Crystal record: TlYbBr3 (Pm-3m)

TlYbBr3 was derived from CsYbBr3 (Pm-3m) by replacing Cs by Tl.

How was it computed?
VASP relaxed the cell in HSE06, with PBE PAW potentials (Br, Yb_2, Tl_d), a 450 eV cutoff, Gaussian smearing of 0.02 eV, 25% exact exchange screened at 0.2 1/Å, and energies, forces and stresses corrected to twice the k-points along each axis by r2SCAN's change. A copy was also relaxed with r2SCAN (VASP).

Computing times, on virtual CPUs of a shared Intel Xeon server
Method | k-points | One run
HSE06 (VASP) | 3×3×3 | 3.5 min on 1 CPU
r2SCAN (VASP) | 5×5×5 | 53 s on 1 CPU
r2SCAN+SOC (VASP) | 5×5×5 | 3.7 min on 2 CPUs
DD-PBE0 (VASP) | 3×3×3 | 2.1 min on 1 CPU
HSE06+BSE (VASP) | 4×4×4 | 5 min on 16 CPUs
One run is the wall time to compute the 5-atom cell from scratch, at fixed geometry with those k-points, plus any analysis of its bands, orbitals and charges, which differs between methods. One run of DD-PBE0 (VASP) leaves out the run for its permittivity. Semilocal runs correct the energies, forces and stresses of HSE06 (VASP) for a coarse k-mesh, and a single run's time leaves them out. The time of a method with +BSE in its name includes its semilocal bands and screening, but not the run whose gap it borrows.

A machine-learned potential finds that this structure, once disturbed, distorts and gains at least 65 meV per atom. Spin-orbit coupling is left out of the properties listed below, though the crystal holds Tl. The formation energy's elemental references include the Br2 molecule. HSE06: The 4f electrons are frozen in the core as in Yb2+, so there are no 4f levels or moments. r2SCAN: The 4f electrons are frozen in the core as in Yb2+, so there are no 4f levels or moments. HSE06 (VASP): With the Yb_2 pseudopotential, volumes can be far from those in all-electron runs with the same functional: YbO's is 5% smaller and YbF2's over 10% smaller, while YbS's is 4% larger. r2SCAN (VASP): With the Yb_2 pseudopotential, volumes can be far from those in all-electron runs with the same functional: YbO's is 5% smaller and YbF2's over 10% smaller, while YbS's is 4% larger. The HSE06 k-mesh is coarse, which can put its gap about 0.05 eV off.

Where are the atoms?
data_TlYbBr3
_symmetry_space_group_name_H-M 'Pm-3m'
_symmetry_Int_Tables_number 221
_cell_length_a 5.628
_cell_length_b 5.628
_cell_length_c 5.628
_cell_angle_alpha 90
_cell_angle_beta 90
_cell_angle_gamma 90
loop_
_atom_site_label
_atom_site_fract_x
_atom_site_fract_y
_atom_site_fract_z
Br1 0 0.5 0.5
Tl1 0 0 0
Yb1 0.5 0.5 0.5

What is known of its stability?
At 0 K, PBEsol in the program VASP finds it unstable, with imaginary vibration at the zone centre (down to 40i cm⁻¹).

What does the calculation predict?
Property | Method and value
Band gap (eV) | HSE06 gives 4.37, r2SCAN gives 3.76
Formation energy (eV/atom) | r2SCAN gives −1.920
Volume per atom (Å³) | HSE06 gives 35.65, r2SCAN gives 34.60
Bulk modulus (GPa) | HSE06 gives 24, r2SCAN gives 27

In ABINIT, PBEsol gives a band gap of 0.00 eV (while in VASP it gives 3.19 eV), a formation energy of −1.467 eV/atom (while in VASP it gives −1.664 eV/atom) and a volume per atom of 34.83 Å³ (while in VASP it gives 33.51 Å³). All-electron PBEsol in the program FLEUR disagrees on the band gap, giving 0.00 eV. Local-orbital PBEsol in the program PySCF disagrees on the band gap, giving 0.00 eV. Excitons were added by the Bethe-Salpeter equation (HSE06+BSE, in VASP), on PBEsol bands moved rigidly to the gap of HSE06. The equation's k-mesh and limited bands can put its refractive index 5% off, or 10% near the absorption edge. HSE06's gap is often 1 to 3 eV too narrow in a wide-gap crystal, and about 1 eV in a thin film, which puts the excitons too low by as much, and an index up to 15% too high. In HSE06+BSE, the mean refractive index at 589 nm is 2.19.